Computed properties of Ca2Pb4TeSe3S2 (Pmm2)

Ca2Pb4TeSe3S2 was modelled from CaSn2Te3 (Immm) by replacing Sn by Pb, then making a 1 + 1 superlattice of Te and Se (010) planes, then replacing 66.7% of the Te by S in an ordered pattern.

Structure relaxed by HSE06 in the program VASP. Also run on that structure: r2SCAN-L (VASP) and the hybrid N12-SX (VASP). Relaxed separately: r2SCAN (VASP).

Computing times, on virtual CPUs of a shared Intel Xeon server
Method | k-points | One run
HSE06 (VASP) | 3×2×1 | 9.6 min on 2 CPUs
r2SCAN (VASP) | 6×4×2 | 4.9 min on 2 CPUs
r2SCAN-L (VASP) | 6×4×2 | 14 min on 1 CPU
N12-SX (VASP) | 4×3×1 | 3.1 min on 8 CPUs
One run is the wall time to compute the 12-atom cell from scratch, at fixed geometry with those k-points, plus any analysis of its bands, orbitals and charges, which differs between methods. Semilocal runs correct the energies, forces and stresses of HSE06 (VASP) for a coarse k-mesh, and a single run's time leaves them out.

Spin-orbit coupling is left out of the properties listed below, though the crystal holds Pb and Te. The formation energy's elemental references include the S8 molecule. Optical values are for the mean permittivity over polarisations, from direct transitions, broadened by 0.1 eV or more, and lack excitons, local fields and phonons. They have a k-mesh of their own (8×6×4), which can leave them a few per cent off. For N12-SX they come from the transitions of r2SCAN, all moved by the difference between the direct gaps, which can jump by a few tenths of an eV where that gap changes its k-point or its bands. For HSE06 they come from its own bands, often on a coarser mesh. The onset of absorption is not the band gap. In tests on known crystals, it was typically 23% too low in PBEsol and 8% too low in r2SCAN, but 9% too high with the hybrid HSE06. In tests on transparent crystals, the index at 589 nm was typically 11% too high in PBEsol and 6% too high in r2SCAN, and 3 or 4% off with the hybrid HSE06. r2SCAN-L is an orbital-free form of r2SCAN, which takes the density's Laplacian in place of the kinetic energy density. r2SCAN-L typically makes a semiconductor's gap 0.8 eV too narrow. N12-SX is a screened hybrid of the Minnesota family, on a nonseparable gradient form that was fitted to molecules and solids. The HSE06 k-mesh is coarse, which can put its gap about 0.1 eV off.

The crystal is orthorhombic (Pmm2). Its primitive cell in extended XYZ format, in Å:
12
Lattice="0 4.2848 0 0 0 6.1526 12.9652 0 0" pbc="T T T"
Ca 0.023 0 0
Ca 6.21 2.142 3.076
Pb 4.316 0 0
Pb 10.987 2.142 3.076
Pb 8.675 0 0
Pb 2.127 2.142 3.076
Se 6.445 2.142 0
Se 2.06 2.142 0
Se 10.93 2.142 0
S 0.104 0 3.076
S 4.359 0 3.076
Te 8.591 0 3.076

Property | HSE06 | r2SCAN | r2SCAN-L | N12-SX
Band gap (eV) | 1.32 | 1.08 | 1.08 | 1.25
Formation energy (eV/atom) | −1.069 | −1.162 | n/a | n/a
Volume per atom (Å³) | 28.48 | 28.61 | n/a | n/a
Onset of strong absorption (10 per μm), in eV | 2.21 | 2.00 | 1.98 | 2.13
Reflectance at 589 nm (%) | 34.4 | 38.0 | 39.3 | 36.5
Refractive index at 589 nm | 3.79 | 4.13 | 4.26 | 4.01

In HSE06 the gap is nearly direct in this ordered cell. PBEsol in the program VASP disagrees on the band gap, giving 0.65 eV. LDA in the program GPAW disagrees on the band gap, giving 0.67 eV.